Relaxed structures: PbCl2

In PbCl2, one Pb atom in 8 was replaced by In, Sn or Au. All runs used one cell of 24 atoms, in which the atoms and the lattice relaxed.

In substituting for Pb in PbCl2 (Pnma), 1 in 8, spin-polarized, relaxed in PBEsol (VASP):
24
Lattice="-7.5934 4.4438 -0.121 7.5934 4.4438 0.121 -0.1501 -4.4438 -9.0139" pbc="T T T"
Cl 0.977 -1.007 -8.363
Cl 0.977 3.229 -8.363
Pb -2.065 -1.063 -8.182
Pb -2.065 3.285 -8.182
Cl -4.1 1.111 -7.622
Cl 3.576 1.111 -7.481
Cl -0.271 1.111 -5.966
Cl -0.234 5.555 -6.013
Pb 1.689 -1.117 -5.332
Cl -2.871 3.318 -5.261
Pb 1.689 3.339 -5.332
Cl 4.723 3.348 -5.14
Pb -1.939 1.111 -3.653
Cl 2.597 1.111 -3.733
Pb -1.878 5.555 -3.689
Cl 2.503 5.555 -3.66
Cl -0.047 -1.076 -3.139
Cl -0.047 3.298 -3.139
Cl -3.609 3.258 -1.493
Cl 3.985 3.407 -1.372
Pb 2.001 1.111 -0.79
Cl -1.091 5.555 -0.775
Cl -0.986 1.111 -0.679
In 2.28 5.555 -0.688

Sn substituting for Pb in PbCl2 (Pnma), 1 in 8, relaxed in PBEsol (VASP):
24
Lattice="-7.554 4.4671 0.0426 7.554 4.4671 -0.0426 0.0518 -4.4671 -9.0706" pbc="T T T"
Cl 1.144 -1.08 -8.372
Cl 1.144 3.313 -8.372
Pb -1.902 -1.084 -8.204
Pb -1.902 3.317 -8.204
Cl 3.692 1.117 -7.666
Cl -3.849 1.117 -7.62
Cl -0.149 1.117 -6.002
Cl -0.113 5.584 -6.01
Pb 1.809 -1.121 -5.38
Pb 1.809 3.355 -5.38
Cl 4.847 3.337 -5.289
Cl -2.707 3.364 -5.247
Cl -4.844 1.117 -3.805
Cl 2.737 1.117 -3.817
Pb -1.787 1.117 -3.68
Pb -1.745 5.584 -3.687
Cl 0.132 -1.09 -3.105
Cl 0.132 3.324 -3.105
Cl -3.657 3.309 -1.4
Cl 3.897 3.391 -1.442
Pb 1.982 1.117 -0.874
Sn 2.085 5.584 -0.768
Cl -1.049 1.117 -0.693
Cl -1.086 5.584 -0.725

Au substituting for Pb in PbCl2 (Pnma), 1 in 8, spin-polarized, relaxed in PBEsol (VASP):
24
Lattice="-7.6573 4.3331 -0.1887 7.6573 4.3331 0.1887 -0.2364 -4.3331 -9.2645" pbc="T T T"
Cl 0.761 -0.745 -8.777
Cl 0.761 2.912 -8.777
Pb -2.29 -1.062 -8.439
Pb -2.29 3.228 -8.439
Cl -4.413 1.083 -7.845
Cl 3.694 1.083 -7.297
Cl -0.109 5.416 -6.309
Cl -0.174 1.083 -6.021
Pb 1.8 -1.079 -5.45
Cl -2.794 -0.977 -5.47
Cl -2.794 3.143 -5.47
Pb 1.8 3.245 -5.45
Cl -5.077 1.083 -4.069
Pb -1.754 5.416 -4
Pb -1.89 1.083 -3.784
Cl 2.758 1.083 -3.684
Cl 0.027 -1.075 -3.257
Cl 0.027 3.242 -3.257
Cl -3.891 2.888 -1.412
Cl 3.766 3.611 -1.224
Cl -1.713 5.416 -1.023
Pb 1.971 1.083 -0.803
Cl -0.978 1.083 -0.672
Au 2.311 5.416 -0.432
